Orthorhombic Lu5N3O3 from first principles

This crystal was modelled from Al5N3O3 (Pmm2) by replacing Al by Lu.

We optimised the atoms and lattice with plane-wave r2SCAN in VASP, keeping the symmetry. We then ran the hybrid HSE06 (VASP) on the result. For comparison we relaxed it with PBEsol (VASP) and the machine-learned potential SevenNet-l3i5.

Computing times, on virtual CPUs of a shared Intel Xeon server
Method | k-points | One run
r2SCAN (VASP) | 7×2×5 | not given
r2SCAN (GPAW) | 7×2×5 | 9.1 min on 8 CPUs
PBEsol (VASP) | 7×2×5 | not given
LAK (VASP) | 7×2×5 | not given
HSE12 (VASP) | 4×1×3 | not given
HSE06 (VASP) | 4×1×3 | not given
SevenNet-l3i5 | n/a | 1 s on 1 CPU
One run is the wall time to compute the 11-atom cell from scratch, at fixed geometry with those k-points, plus any analysis of its bands, orbitals and charges, which differs between methods.

A machine-learned potential finds that this structure, once disturbed, distorts and gains at least 57 meV per atom.

Band gap (eV): r2SCAN gives 2.61, HSE06 gives 3.35, PBEsol gives 2.16
Formation energy (eV/atom): r2SCAN gives −2.498, PBEsol gives −2.313, SevenNet-l3i5 gives −2.358
Volume per atom (Å³): r2SCAN gives 18.46, PBEsol gives 18.08, SevenNet-l3i5 gives 18.66
Harmonic-mean electron mass (m_e): r2SCAN gives 0.422, PBEsol gives 0.420
Highest TO phonon at Γ (cm⁻¹): PBEsol gives 712, SevenNet-l3i5 gives 712

In r2SCAN the gap is indirect. HLE16 in the program VASP disagrees on the harmonic-mean electron mass, giving 1.060 m_e.

At 0 K, PBEsol finds no imaginary vibration at the zone centre, though SevenNet-l3i5 finds it unstable against strain.

The crystal is orthorhombic, Pmm2 (No. 25), with a = 3.655 Å, b = 10.886 Å, c = 5.105 Å. Its sites are N 1c (1/2, 0, 0.256), 2g (0, 0.1673, 0.750); O 1b (0, 1/2, 0.840), 2h (1/2, 0.3050, 0.223); Lu 1a (0, 0, 0.005), 2g (0, 0.3335, 0.013), 2h (1/2, 0.1652, 0.507).